Relaxed structures: W2OF8

One point defect at a time was put into W2OF8: F vacancy (site 3 of 3); W vacancy. The perfect cell has 33 atoms. Its lattice was held, and the atoms relaxed.

W2OF8 (C2/m), relaxed in rVV10:
{"group": "C2/m", "cell": {"a": 5.894, "b": 8.809, "c": 6.603, "beta": 90.19}, "sites": [["F", "4i", 0.0799, 0.5, 0.8145], ["F", "4i", 0.1928, 0, 0.5751], ["F", "8j", 0.0957, 0.2105, 0.2946], ["O", "2a", 0, 0, 0], ["W", "4i", 0.1146, 0, 0.2634]]}

A neutral F vacancy (site 3 of 3) in W2OF8 (C2/m), 33-atom cell, relaxed in r2SCAN+rVV10:
32
Lattice="2.9309 -4.3442 6.5694 2.9309 4.3442 6.5694 -5.8854 0 6.4267" pbc="T T T"
O -0.969 -0.073 1.786
W -1.452 -0.01 3.524
F 0.426 -0.072 4.407
F -1.744 0.042 5.602
F -0.104 -1.931 6.233
F 0.23 1.719 6.313
W 0.122 -0.119 6.473
W 2.602 4.181 6.603
F 1.916 -0.396 6.875
O -0.453 -0.073 8.215
F -2.915 -0.05 9.207
F 2.776 0.218 9.31
W -1.173 -0.033 9.907
F -1.154 1.791 10.114
F -1.141 -1.845 10.191
F 4.462 -1.835 10.218
F 1.705 -2.525 10.278
F 1.586 2.507 10.348
F 0.578 -0.007 11.027
F -1.713 0 11.929
F 3.92 -0.072 12.08
F -0.004 -1.827 12.814
F -0.02 1.824 12.826
W 0.043 -0.003 13.034
F -2.466 -2.886 13.203
F -2.692 2.466 13.269
F 1.789 -0.033 13.694
O -0.664 -0.006 14.736
F 2.601 0.022 16.348
W -1.39 -0.015 16.407
F -1.185 1.762 16.844
F 0.288 -0.202 17.627

A neutral F vacancy (site 3 of 3) in W2OF8 (C2/m), 33-atom cell, relaxed in rVV10:
32
Lattice="2.9001 -4.4045 6.6336 2.9001 4.4045 6.6336 -5.9409 0 6.5419" pbc="T T T"
O -0.984 -0.078 1.816
W -1.484 -0.006 3.577
F 0.427 -0.074 4.474
F -1.77 0.059 5.693
F -0.113 -1.974 6.338
F 0.264 1.745 6.437
W 0.117 -0.128 6.569
W 2.581 4.226 6.687
F 1.933 -0.409 6.981
O -0.507 -0.084 8.319
F -3.04 -0.052 9.294
F 2.697 0.239 9.416
W -1.28 -0.032 10.013
F -1.254 1.827 10.19
F -1.255 -1.875 10.299
F 4.398 -1.87 10.264
F -4.159 -2.613 10.421
F 1.635 -2.552 10.383
F 1.505 2.544 10.47
F 0.488 -0.006 11.151
F -1.81 0.024 12.072
F 3.854 -0.087 12.202
F -0.098 -1.853 12.988
F -0.077 1.862 13.002
W -0.032 0.002 13.198
F -2.539 -2.935 13.404
F -2.733 2.5 13.5
F 1.74 -0.045 13.852
O -0.755 0.005 14.92
F 2.482 0.035 16.507
W -1.496 -0.013 16.612
F 0.196 -0.239 17.861
